Relaxed structures: Ag2CdGeS4

In Ag2CdGeS4, one Ag atom in 8 was replaced by Fe or W. All runs used one cell of 32 atoms, in which the atoms and the lattice relaxed.

Fe substituting for Ag in Ag2CdGeS4 (Pmn21), 1 in 8, spin-polarized, relaxed in r2SCAN:
32
Lattice="0.0393 -7.0003 -6.5927 -0.0238 7.0439 -6.6386 7.8231 -0.0141 -6.625" pbc="T T T"
Ag 5.845 1.223 -16.57
S 5.733 -1.168 -15.725
S 7.818 2.293 -15.376
Ag 5.878 -1.222 -13.197
Ag 1.908 -1.143 -13.211
Ge 7.803 2.268 -13.146
Cd 3.898 2.58 -13.135
S 6.06 -5.752 -12.429
S 5.957 1.219 -12.43
S 1.82 1.261 -12.382
S 3.882 -2.256 -11.996
Ag 1.961 1.113 -9.868
Ag 5.803 1.24 -9.912
Ge 3.871 4.756 -9.875
Cd 7.827 -2.475 -9.826
Ge 3.924 -2.307 -9.763
Cd 0.046 -2.437 -9.722
S 5.743 -1.18 -9.099
S 3.871 2.671 -9.092
S 2.084 5.867 -9.116
S 3.945 -4.402 -9.039
S 2.157 -1.205 -8.842
S 0.075 -4.755 -8.733
Ag 6.044 -1.209 -6.583
Ge 0.066 -4.659 -6.511
Fe 1.955 -1.247 -6.481
Cd 3.851 2.469 -6.531
S 1.783 1.009 -5.902
S 0.12 -2.512 -5.782
S 0.025 4.359 -5.683
S 3.866 -2.117 -5.512
Ag 2.012 1.195 -3.409

Fe substituting for Ag in Ag2CdGeS4 (Pmn21), 1 in 8, spin-polarized, relaxed in PBEsol:
32
Lattice="0.0345 -6.8852 -6.5262 -0.0199 6.916 -6.5588 7.7822 -0.0152 -6.5513" pbc="T T T"
Ag 5.822 1.205 -16.382
S 5.707 -1.138 -15.532
S 7.777 2.227 -15.236
Ag 1.923 -1.165 -13.054
Ag 5.87 -1.207 -13.049
Ge 7.768 2.232 -12.993
Cd 3.869 2.512 -12.995
S 6.019 -5.697 -12.276
S 5.914 1.18 -12.27
S 1.83 1.193 -12.223
S 3.887 -2.21 -11.905
Ag 1.95 1.109 -9.755
Ag 5.798 1.228 -9.8
Ge 3.849 4.661 -9.766
Cd 7.784 -2.418 -9.723
Ge 3.894 -2.27 -9.657
Cd 0.042 -2.381 -9.618
S 3.915 -4.383 -8.954
S 5.721 -1.142 -8.986
S 3.86 2.561 -8.99
S 2.061 5.769 -8.98
S 2.123 -1.159 -8.708
Ag 5.951 -1.217 -6.516
Cd 3.845 2.401 -6.453
Ge 0.069 -4.592 -6.443
Fe 1.93 -1.22 -6.418
S 1.794 0.954 -5.814
S 0.137 -2.418 -5.731
S 0.011 4.345 -5.624
S 3.805 -2.054 -5.503
Ag 1.994 1.163 -3.366
S 0.045 2.188 -2.151

W substituting for Ag in Ag2CdGeS4 (Pmn21), 1 in 8, spin-polarized, relaxed in r2SCAN:
32
Lattice="-0.2159 -7.2095 -6.7117 -0.0171 7.1275 -6.6277 7.7063 0.0714 -6.5314" pbc="T T T"
Ag 5.755 0.958 -16.513
Cd 7.353 -2.825 -16.325
S 5.459 -1.361 -15.57
S 7.525 2.409 -15.355
Cd 3.46 2.471 -13.287
Ag 1.642 -1.235 -13.211
Ag 5.557 -1.002 -13.079
Ge 7.482 2.438 -13.133
Ge 7.338 -4.731 -13.017
S 5.654 -6.25 -12.389
S 1.552 1.139 -12.383
S 5.657 1.441 -12.34
S 3.678 -2.378 -12.065
Ag 1.932 1.175 -9.904
Ge 3.892 4.748 -9.903
Ge 3.788 -2.44 -9.849
Ag 5.646 1.353 -9.779
S 3.767 -4.546 -9.187
S 5.518 -1.189 -9.206
S 1.85 -1.35 -9.05
S 2.129 5.937 -9.003
S 3.7 2.677 -8.871
Ag 5.917 -1.321 -6.715
W 1.758 -0.996 -6.707
Cd 4.046 2.513 -6.389
S 3.536 -2.115 -6.03
S 1.712 1.183 -5.888
S 0.082 -2.015 -5.73
S -0.019 4.384 -5.692
Ag 2.11 1.14 -3.332
Cd 0.082 -2.411 -3.098
S 0.063 2.044 -2.116

W substituting for Ag in Ag2CdGeS4 (Pmn21), 1 in 8, spin-polarized, relaxed in PBEsol:
32
Lattice="-0.1481 -7.0959 -6.6898 -0.0384 6.9022 -6.484 7.7247 -0.0343 -6.4762" pbc="T T T"
Cd 7.335 -2.976 -16.26
Ag 5.751 0.765 -16.275
S 5.517 -1.526 -15.382
S 7.54 2.161 -15.202
Ag 1.766 -1.281 -13.041
Cd 3.504 2.303 -13.049
Ge 7.52 2.254 -12.962
Ge 7.463 -4.771 -12.923
Ag 5.715 -1.123 -12.941
S 5.74 -6.218 -12.253
S 5.684 1.251 -12.158
S 1.603 1.008 -12.093
S 7.675 4.319 -12.114
S 3.785 -2.421 -12.018
Ge 3.872 -2.509 -9.789
Ge 3.866 4.519 -9.787
Ag 5.693 1.273 -9.654
Ag 1.834 0.881 -9.554
S 3.839 -4.615 -9.085
S 5.6 -1.238 -9.133
S 1.844 -1.537 -9.027
S 3.683 2.405 -8.787
S 2.12 5.712 -8.819
W 1.76 -0.983 -6.756
Ag 5.861 -1.326 -6.676
Cd 4.051 2.37 -6.332
S 3.536 -2.053 -6.024
S 1.741 1.115 -5.77
S 0.152 -2.087 -5.743
Ag 2.12 1.102 -3.289
Cd 0.112 -2.349 -3.119
S 0.091 1.934 -2.079
